Crystal record: InGa4AlP6 (Cm)

This crystal was modelled from InGa4AlN6 (Cm; itself made from GaN by substitution) by replacing N by P.

Method
VASP relaxed the cell in PBEsol, with PBE PAW potentials (Al, P, Ga_d, In_d), a 520 eV cutoff, Gaussian smearing of 0.02 eV. That geometry also served for the hybrid HSE06@PBE (GPAW). A copy was also relaxed with the machine-learned potential PET-OMat-S.

Computing times, on virtual CPUs of a shared server
Method | k-points | One run
PBEsol (VASP) | 6×4×6 | not given
HSE06@PBE (GPAW) | 4×2×4 | 9.1 min on 4 CPUs
PET-OMat-S | n/a | under 1 s on 1 CPU
One run is the wall time to compute the 12-atom cell from scratch, at fixed geometry with those k-points, plus any analysis of its bands, orbitals and charges, which differs between methods.

The formation energy's elemental references include orthorhombic P.

Structure
The crystal is monoclinic (Cm). Its primitive cell in fractional coordinates:
a, b, c = 3.886, 6.404, 10.3 Å; α, β, γ = 90°, 100.87°, 90°
P 0.4439 0.1285 0.8878
P 0.8889 0.6281 0.7778
P 0.7779 0.1291 0.5558
P 0.2288 0.6302 0.4575
P 0.1118 0.1037 0.2236
P 0.5483 0.6335 0.0966
Al 0.8888 0.0019 0.7776
Ga 0.4414 0.4992 0.8828
Ga 0.7804 0.5006 0.5607
Ga 0.2241 0.9995 0.4483
Ga 0.5539 0.9986 0.1079
In 0.1118 0.4969 0.2235

Stability
At 0 K, PET-OMat-S finds no imaginary vibration in a supercell of 48 atoms.

Properties
Band gap (eV): PBEsol gives 1.24, HSE06@PBE gives 2.08
Formation energy (eV/atom): PBEsol gives −0.378, PET-OMat-S gives −0.405
Volume per atom (Å³): PBEsol gives 20.98, PET-OMat-S gives 21.75
Bulk modulus (GPa): PET-OMat-S gives 72
Harmonic-mean electron mass (m_e): PBEsol gives 0.224
Harmonic-mean hole mass (m_e): PBEsol gives 0.28

In PBEsol the gap is direct; the valence edge is mainly P p; the conduction edge is mainly Ga s and P s.